Cu2CoPt (Cmmm)

Cu2CoPt was built from Fe2CoPt (Cmmm; itself made from FePt by substitution) by replacing Fe by Cu.

Method
PBE: plane-wave DFT (VASP), gave the structure
MACE-MPA-0: machine-learned potential, relaxed for itself

Computing times, on virtual CPUs of a shared server
Method | k-points | One run
PBE (VASP) | 9×9×15 | 4.8 min on 1 CPU
MACE-MPA-0 | n/a | under 1 s on 1 CPU
One run is the wall time to compute the 4-atom cell from scratch, at fixed geometry with those k-points, plus any analysis of its bands, orbitals and charges, which differs between methods.

The plasma energy is the unscreened one, from the bands' slopes on the Fermi surface, which was sampled on a fine grid of its own, and not on the k-mesh. It is not the plasmon's energy, which is shifted by transitions between bands. Among metals that have been measured, Drude fits to optical data mostly come within 10% of such values for simple and noble metals. They are up to about 40% lower for transition metals and their compounds, and lower still for strongly correlated ones. The mean over directions is a root mean square. Spin-orbit coupling can matter with Pt: in tests on metals with 5d elements, it lowered the plasma energy by 5% typically and 17% at most. Bulk Cu2CoPt was computed with parallel spins. At its relaxed geometry under PBE, the lower of two antiparallel starts ends about 20 meV per magnetic atom higher, and no other order was tried.

Structure
The crystal is orthorhombic (Cmmm). Its primitive cell in fractional coordinates:
a, b, c = 4.53, 4.53, 2.685 Å; α, β, γ = 90°, 90°, 110.22°
Cu 0 0.5 0
Cu 0.5 0 0
Co 0 0 0.5
Pt 0.5 0.5 0.5

Properties
Method | Formation energy (eV/atom) | Spin moment per atom (μB) | Volume per atom (Å³) | Drude plasma energy (mean over directions), in eV
PBE | 0.058 | 0.51 | 12.92 | 5.59
MACE-MPA-0 | 0.054 | n/a | 12.92 | n/a

It has no band gap in PBE. The force field EAM disagrees on the volume per atom, giving 11.86 Å³.

Stability
At 0 K, MACE-MPA-0 finds it unstable, with imaginary vibration in a supercell of 64 atoms (down to 101i cm⁻¹). In PBE it is unstable against its elements.